Relaxed structures: Ga3AlPAs3

In Ga3AlPAs3, one Ga atom in 12 (next to 3 As and 1 P) was replaced by Cd or Sn. All runs used one cell of 32 atoms, in which the atoms and the lattice relaxed.

Ga3AlPAs3 (Pmm2), relaxed in r2SCAN+D3(BJ):
{"group": "Pmm2", "cell": {"a": 3.954, "b": 7.906, "c": 5.589}, "sites": [["Al", "1d", 0.5, 0.5, 0.4866], ["As", "1a", 0, 0, 0.2508], ["As", "2h", 0.5, 0.254, 0.7498], ["Ga", "1c", 0.5, 0, 0.505], ["Ga", "2g", 0, 0.2558, 0.0042], ["P", "1b", 0, 0.5, 0.2498]]}

Cd substituting for Ga (next to 3 As and 1 P) in Ga3AlPAs3 (Pmm2), 1 in 12, relaxed in r2SCAN:
32
Lattice="0 7.9841 5.6353 0 -7.9865 5.6387 7.9684 -0.0012 5.637" pbc="T T T"
As 0 0.026 1.419
Ga 2.014 -0.002 2.837
As 1.999 -2.013 4.244
As 2.086 2.023 4.154
Ga 4.004 2.04 5.64
Ga 0 -5.944 5.662
Ga 0 -2.073 5.683
Ga 3.987 -2.046 5.662
Cd 0 2.07 5.687
Ga 0 5.971 5.679
P 0 -4.02 7.05
P 3.998 -3.991 7.027
As 3.968 -0.007 7.033
P 3.97 3.995 7.025
As 0 -0.099 7.104
P 0 4.129 7.134
Al 2.014 -4.001 8.362
Al 5.976 -3.971 8.394
Al 1.992 4.014 8.393
Al 5.954 3.984 8.361
Ga 1.988 -0.032 8.499
Ga 5.955 -0.003 8.474
As 1.969 2.019 9.849
As 5.882 2.022 9.791
As 5.999 -5.966 9.851
As 1.995 -2.049 9.877
As 5.97 -2.015 9.881
As 5.973 5.936 9.876
Ga 3.981 -2.047 11.299
Ga 3.964 2.039 11.277
As 4 -0.008 12.67
Ga 5.98 -0.033 14.136

Cd substituting for Ga (next to 3 As and 1 P) in Ga3AlPAs3 (Pmm2), 1 in 12, relaxed in PBEsol:
32
Lattice="0 7.9643 5.6253 0 -7.9684 5.6311 7.9541 -0.0021 5.6282" pbc="T T T"
As 0 0.026 1.418
Ga 2.01 -0.002 2.833
As 1.995 -2.009 4.239
As 2.071 2.018 4.157
Ga 3.996 2.035 5.63
Ga 0 -5.93 5.654
Ga 0 -2.069 5.674
Ga 3.98 -2.043 5.655
Cd 0 2.07 5.681
Ga 0 5.955 5.668
P 0 -4.01 7.038
P 3.99 -3.984 7.014
As 3.961 -0.007 7.023
P 3.964 3.983 7.011
As 0 -0.088 7.085
P 0 4.113 7.116
Al 2.011 -3.995 8.347
Al 5.943 3.971 8.344
Al 5.964 -3.965 8.378
Al 1.991 4.002 8.375
Ga 1.983 -0.035 8.484
Ga 5.944 -0.004 8.462
As 5.988 -5.955 9.837
As 1.967 2.011 9.834
As 5.884 2.016 9.786
As 1.992 -2.046 9.863
As 5.96 -2.011 9.867
As 5.963 5.92 9.86
Ga 3.974 -2.045 11.283
Ga 3.958 2.033 11.258
As 3.993 -0.009 12.652
Ga 5.971 -0.037 14.113

Cd substituting for Ga (next to 3 As and 1 P) in Ga3AlPAs3 (Pmm2), 1 in 12, relaxed in r2SCAN+D3(BJ):
32
Lattice="0 7.9433 5.6108 0 -7.9453 5.6135 7.9311 -0.001 5.6122" pbc="T T T"
As 0 0.026 1.413
Ga 2.004 -0.002 2.824
As 2.076 2.013 4.137
As 1.99 -2.003 4.226
Ga 0 -5.913 5.636
Ga 3.968 -2.035 5.638
Ga 3.986 2.03 5.616
Ga 0 -2.062 5.655
Cd 0 2.061 5.663
Ga 0 5.941 5.651
P 0 -3.998 7.018
P 3.979 -3.97 6.996
As 3.95 -0.007 7.002
P 3.952 3.974 6.994
As 0 -0.098 7.073
P 0 4.11 7.104
Al 2.004 -3.98 8.324
Al 5.927 3.964 8.323
Al 5.947 -3.951 8.357
Ga 5.927 -0.003 8.436
Al 1.985 3.993 8.355
Ga 1.98 -0.031 8.461
As 5.855 2.012 9.749
As 5.971 -5.935 9.808
As 1.986 -2.039 9.834
As 5.941 -2.004 9.838
As 1.96 2.009 9.807
As 5.945 5.906 9.832
Ga 3.963 -2.036 11.25
Ga 3.946 2.029 11.228
As 3.981 -0.008 12.615
Ga 5.951 -0.032 14.073

Sn substituting for Ga (next to 3 As and 1 P) in Ga3AlPAs3 (Pmm2), 1 in 12, relaxed in r2SCAN:
32
Lattice="0 8.0147 5.6504 0 -8.0334 5.6769 7.9857 -0.0094 5.6636" pbc="T T T"
As 0 0.018 1.42
Ga 2.01 -0.034 2.828
As 2.135 2.038 4.137
As 2.004 -2.033 4.258
Ga 0 -5.986 5.7
Ga 0 -2.121 5.683
Ga 3.992 -2.067 5.696
Sn 0 2.025 5.692
Ga 4.036 2.046 5.699
Ga 0 6.008 5.674
P 0 -4.046 7.082
P 4 -4.013 7.077
As 3.984 -0.017 7.07
P 3.986 4.011 7.064
As 0 -0.168 7.187
P 0 4.146 7.162
Al 2.007 -3.995 8.395
Al 2.02 4.018 8.441
Al 5.978 4.029 8.382
Al 5.966 -4.006 8.454
Ga 5.976 -0.044 8.492
Ga 2.029 -0.031 8.558
As 5.851 2.028 9.801
As 6.005 -5.997 9.913
As 2.005 -2.062 9.924
As 5.982 -2.042 9.922
As 1.98 2.027 9.9
As 5.981 5.962 9.911
Ga 3.993 -2.077 11.36
Ga 3.95 2.037 11.363
As 4.002 -0.026 12.733
Ga 5.957 -0.04 14.222

Sn substituting for Ga (next to 3 As and 1 P) in Ga3AlPAs3 (Pmm2), 1 in 12, relaxed in PBEsol:
32
Lattice="0 7.9957 5.648 0 -7.9954 5.6476 7.9883 0.0001 5.6478" pbc="T T T"
As 0 0.018 1.416
Ga 2.008 -0.034 2.819
As 2.135 2.031 4.141
As 2.004 -2.024 4.245
Ga 0 -5.948 5.673
Ga 0 -2.098 5.657
Ga 3.994 -2.049 5.674
Sn 0 2.037 5.669
Ga 4.041 2.053 5.695
Ga 0 5.994 5.664
P 0 -4.015 7.056
P 3.999 -3.987 7.051
As 3.987 -0.007 7.051
P 3.99 4.008 7.052
P 0 4.128 7.144
As 0 -0.139 7.159
Al 2.004 -3.964 8.363
Al 5.964 -3.982 8.419
Al 2.025 4.013 8.419
Al 5.984 4.032 8.363
Ga 2.033 -0.01 8.531
Ga 5.98 -0.033 8.467
As 5.853 2.031 9.788
As 6.006 -5.962 9.881
As 2.004 -2.039 9.895
As 5.985 -2.024 9.893
As 1.982 2.034 9.881
As 5.985 5.957 9.895
Ga 3.995 -2.049 11.322
Ga 3.947 2.053 11.342
As 4.002 -0.007 12.699
Ga 5.955 -0.01 14.179

Sn substituting for Ga (next to 3 As and 1 P) in Ga3AlPAs3 (Pmm2), 1 in 12, relaxed in r2SCAN+D3(BJ):
32
Lattice="0 7.9761 5.6218 0 -7.983 5.6315 7.9552 -0.0035 5.6267" pbc="T T T"
As 0 0.018 1.41
Ga 2.001 -0.033 2.809
As 2.127 2.026 4.117
As 1.997 -2.02 4.229
Ga 0 -2.101 5.64
Ga 0 5.981 5.641
Ga 0 -5.943 5.656
Ga 3.977 -2.048 5.655
Sn 0 2.027 5.654
Ga 4.022 2.042 5.666
P 0 -4.015 7.034
P 3.984 -3.984 7.028
As 3.97 -0.011 7.023
P 3.971 3.996 7.023
As 0 -0.154 7.135
P 0 4.129 7.122
Al 1.999 -3.964 8.337
Al 5.956 4.015 8.332
Al 5.942 -3.976 8.394
Ga 5.954 -0.036 8.436
Al 2.013 4.003 8.389
Ga 2.022 -0.019 8.5
As 5.828 2.023 9.743
As 5.983 -5.955 9.844
As 1.972 2.024 9.839
As 1.997 -2.041 9.857
As 5.959 -2.024 9.856
As 5.958 5.938 9.852
Ga 3.978 -2.051 11.282
Ga 3.933 2.039 11.293
As 3.986 -0.014 12.65
Ga 5.934 -0.023 14.127
